Magnetic moments of Sr14Fe3As12 (R3)

The starting structure is that of Sr14Sn3As12 (R3), with Sn replaced by Fe.

VASP relaxed the atoms and the lattice in PBE, with PBE PAW potentials (Fe_pv, As, Sr_sv), a 520 eV cutoff, Gaussian smearing of 0.1 eV and 3×3×3 k-points along the computed cell's own vectors. The spins are collinear and spin–orbit coupling is left out, so no moment has an orbital part. An atom's moment is the part within a sphere round it, so the atoms' moments needn't add up to the cell's. In a test, such moments on V to Ni lay typically 0.2 to 0.4 μB from measured ordered moments. In a test, a search of spin orders like the one below ended with antiparallel spins for three in four known antiferromagnets, and with parallel ones for seven in eight ferromagnets.

Computing times, on virtual CPUs of a shared server
Method | k-points | Work | Runs | Total CPU time
PBE (VASP) | 3×3×3 | 1 cell of 29 atoms, relaxed | 6 | 4.4 h
A total includes any relaxation, mostly from another method's geometry, and further runs for band edges, spin states, other properties or references, whose cells and meshes can differ.

The PBE formation energy is against the pure elements, each relaxed by the same method, and has no fitted corrections. In a test on known compounds, such values lay typically 0.05 eV per atom from measured enthalpies, and over 0.18 in one case of ten. It doesn't show whether the crystal is stable against other compounds.

Property | Method and value
Net spin moment of the 29-atom cell | PBE gives 12.04 μB
Formation energy | PBE gives −0.906 eV/atom
Volume | PBE gives 29.21 Å³ per atom

In PBE the state given has parallel spins, and no gap or one of under 0.1 eV. Its spins started with sizes of 3 μB on Fe. The crystal was first relaxed from a start with parallel spins, and two other patterns of signs were then tried at that geometry. The first state is the one given. The nearest other had antiparallel spins that don't cancel, with a net moment of 4.32 μB for this cell, and lay 6 meV per atom of Fe above it. So small a difference leaves the true order open. The relaxation kept the symmetry of the atoms and their starting spins. Any distortions of under 0.02 Å were then averaged out.

The crystal is trigonal, R3 (No. 146, hexagonal axes), with a = 13.011 Å, c = 17.336 Å. These and the sites are of the conventional cell, and the computed one has 29 atoms.

Element | Site | Position | Spin moment in PBE (μB)
Fe | 3a | 0, 0, 0.0073 | 3.12
Fe | 3a | 0, 0, 0.8446 | 3.10
Fe | 3a | 0, 0, 0.5711 | 2.86
As | 9b | 0.0461, 0.2008, 0.5471 | 0.03
As | 9b | 0.4671, 0.2876, 0.1468 | 0.07
As | 9b | 0.1747, 0.2182, 0.3000 | 0.01
As | 9b | 0.0383, 0.1950, 0.0550 | 0.08
Sr | 9b | 0.2618, 0.3776, 0.1521 | 0.02
Sr | 9b | 0.4812, 0.0796, 0.0585 | 0.02
Sr | 9b | 0.2973, 0.0712, 0.2434 | 0.03
Sr | 9b | 0.5974, 0.0524, 0.3146 | 0.02
Sr | 3a | 0, 0, 0.1839 | 0.01
Sr | 3a | 0, 0, 0.3953 | −0.01